Relaxed structures: TaNb2N3

In TaNb2N3, every N atom was replaced by C or P. Each began in the structure of TaNb2N3, and the atoms and the lattice relaxed within its symmetry.

TaNb2C3 (Amm2), relaxed in PBEsol (VASP):
{"group": "Amm2", "cell": {"a": 2.858, "b": 3.026, "c": 15.733}, "sites": [["C", "2a", 0, 0, 0.111], ["C", "2a", 0, 0, 0.4438], ["C", "2a", 0, 0, 0.7786], ["Nb", "2b", 0.5, 0, 0.2221], ["Nb", "2b", 0.5, 0, 0.5557], ["Ta", "2b", 0.5, 0, 0.8889]]}

TaNb2P3 (Amm2), relaxed in PBEsol (VASP):
{"group": "Amm2", "cell": {"a": 3.32, "b": 3.287, "c": 17.092}, "sites": [["Nb", "2b", 0.5, 0, 0.4444], ["Nb", "2b", 0.5, 0, 0.7777], ["P", "2a", 0, 0, 0.2223], ["P", "2a", 0, 0, 0.5555], ["P", "2a", 0, 0, 0.8888], ["Ta", "2b", 0.5, 0, 0.1113]]}

TaNb2C3 (Amm2), held on the lattice of TaNb2N3, relaxed in PBEsol (VASP):
{"group": "Amm2", "cell": {"a": 2.862, "b": 2.931, "c": 15.231}, "sites": [["C", "2a", 0, 0, 0.111], ["C", "2a", 0, 0, 0.444], ["C", "2a", 0, 0, 0.7783], ["Nb", "2b", 0.5, 0, 0.2221], ["Nb", "2b", 0.5, 0, 0.5557], ["Ta", "2b", 0.5, 0, 0.8889]]}
